Relaxed structures: La3RhAl3Sn2

Films of La3RhAl3Sn2 with (10-10) faces were cut to different thicknesses. Each has the bulk's composition, and bare surfaces. Indices refer to the conventional cell of the ordered crystal (P-62m). The in-plane lattice was held at the bulk's, and all atoms relaxed.

The (10-10) surface of La3RhAl3Sn2 (P-62m), 6.4 Å film, relaxed in r2SCAN:
9
Lattice="7.5287 0 0 0 4.5437 0 0 0 18.0755" pbc="T T F"
La 5.084 0 6.52
Sn 7.461 2.272 6.762
Al 3.001 2.272 7.742
La 0.737 0 9.038
Rh 4.015 0 9.038
Al 5.564 2.272 9.038
Al 3.001 2.272 10.333
Sn 7.461 2.272 11.314
La 5.084 0 11.555

The (10-10) surface of La3RhAl3Sn2 (P-62m), 6.4 Å film, relaxed in PBEsol:
9
Lattice="7.4305 0 0 0 4.4942 0 0 0 18.0755" pbc="T T F"
La 5.016 0 6.545
Sn 7.392 2.247 6.772
Al 2.929 2.247 7.74
La 0.723 0 9.038
Rh 3.969 0 9.038
Al 5.502 2.247 9.038
Al 2.929 2.247 10.336
Sn 7.392 2.247 11.304
La 5.016 0 11.53

The (10-10) surface of La3RhAl3Sn2 (P-62m), 12.9 Å film, relaxed in r2SCAN:
18
Lattice="7.5287 0 0 0 4.5437 0 0 0 24.5115" pbc="T T F"
La 5.103 0 6.537
Sn 7.394 2.272 6.781
Al 3.033 2.272 7.799
La 0.798 0 8.903
Al 5.471 2.272 8.994
Rh 3.826 0 9.194
Al 2.978 2.272 10.464
Sn 0.006 2.272 11.145
La 5.268 0 11.609
La 1.504 0 12.903
Sn 3.771 2.272 13.366
Al 6.743 2.272 14.047
Rh 0.062 0 15.318
Al 1.706 2.272 15.518
La 4.563 0 15.608
Al 6.798 2.272 16.713
Sn 3.63 2.272 17.731
La 1.339 0 17.974

The (10-10) surface of La3RhAl3Sn2 (P-62m), 12.9 Å film, relaxed in PBEsol:
18
Lattice="7.4305 0 0 0 4.4942 0 0 0 24.5115" pbc="T T F"
La 5.037 0 6.611
Sn 7.335 2.247 6.829
Al 2.954 2.247 7.816
La 0.776 0 8.955
Al 5.407 2.247 9.036
Rh 3.787 0 9.219
Al 2.928 2.247 10.497
Sn 0.007 2.247 11.157
La 5.206 0 11.624
La 1.49 0 12.887
Sn 3.723 2.247 13.354
Al 6.643 2.247 14.015
Rh 0.072 0 15.292
Al 1.692 2.247 15.476
La 4.491 0 15.557
Al 6.67 2.247 16.695
Sn 3.62 2.247 17.683
La 1.322 0 17.901

The (10-10) surface of La3RhAl3Sn2 (P-62m), 19.3 Å film, relaxed in r2SCAN:
27
Lattice="7.5287 0 0 0 4.5437 0 0 0 30.9476" pbc="T T F"
La 5.089 0 6.491
Sn 7.38 2.272 6.726
Al 3.021 2.272 7.743
La 0.796 0 8.853
Al 5.462 2.272 8.952
Rh 3.808 0 9.162
Al 2.964 2.272 10.405
Sn 0.012 2.272 11.114
La 5.265 0 11.542
La 1.492 0 12.883
Sn 3.774 2.272 13.325
Al 6.758 2.272 14.086
Rh 0.025 0 15.474
La 4.59 0 15.474
Al 1.612 2.272 15.474
Al 6.758 2.272 16.861
Sn 3.774 2.272 17.622
La 1.492 0 18.065
La 5.265 0 19.406
Sn 0.012 2.272 19.834
Al 2.964 2.272 20.543
Rh 3.808 0 21.786
Al 5.462 2.272 21.996
La 0.796 0 22.095
Al 3.021 2.272 23.204
Sn 7.38 2.272 24.222
La 5.089 0 24.456

The (10-10) surface of La3RhAl3Sn2 (P-62m), 19.3 Å film, relaxed in PBEsol:
27
Lattice="7.4305 0 0 0 4.4942 0 0 0 30.9476" pbc="T T F"
La 5.025 0 6.607
Sn 7.322 2.247 6.814
Al 2.945 2.247 7.813
La 0.773 0 8.947
Al 5.405 2.247 9.035
Rh 3.773 0 9.228
Al 2.913 2.247 10.487
Sn 0.014 2.247 11.166
La 5.206 0 11.602
La 1.474 0 12.918
Sn 3.724 2.247 13.347
Al 6.651 2.247 14.081
Rh 0.021 0 15.474
La 4.52 0 15.474
Al 1.606 2.247 15.474
Al 6.651 2.247 16.866
Sn 3.724 2.247 17.601
La 1.474 0 18.03
La 5.206 0 19.345
Sn 0.014 2.247 19.782
Al 2.913 2.247 20.46
Rh 3.773 0 21.72
Al 5.405 2.247 21.913
La 0.773 0 22.001
Al 2.945 2.247 23.135
Sn 7.322 2.247 24.134
La 5.025 0 24.34
